Relaxed structures: FeCo3Ni3

In FeCo3Ni3, a fraction x of the Fe atoms was replaced by Mn. Every composition used one cell of 14 atoms with 2 of these sites, and the atoms and the lattice relaxed.

MnFeCo6Ni6 (P-6), spin-polarized, relaxed in PBEsol:
{"group": "P-6", "cell": {"a": 6.529, "c": 3.998}, "sites": [["Co", "3j", 0.435, 0.1462, 0], ["Co", "3k", 0.4774, 0.3778, 0.5], ["Fe", "1d", "1/3", "2/3", 0.5], ["Mn", "1a", 0, 0, 0], ["Ni", "3j", 0.1413, 0.7128, 0], ["Ni", "3k", 0.0474, 0.2414, 0.5]]}

MnCo3Ni3 (P63/m), spin-polarized, relaxed in PBEsol:
{"group": "P6_3/m", "cell": {"a": 6.534, "c": 4.005}, "sites": [["Co", "6h", 0.0431, 0.2317, 0.25], ["Mn", "2c", "1/3", "2/3", 0.25], ["Ni", "6h", 0.0929, 0.4728, 0.75]]}
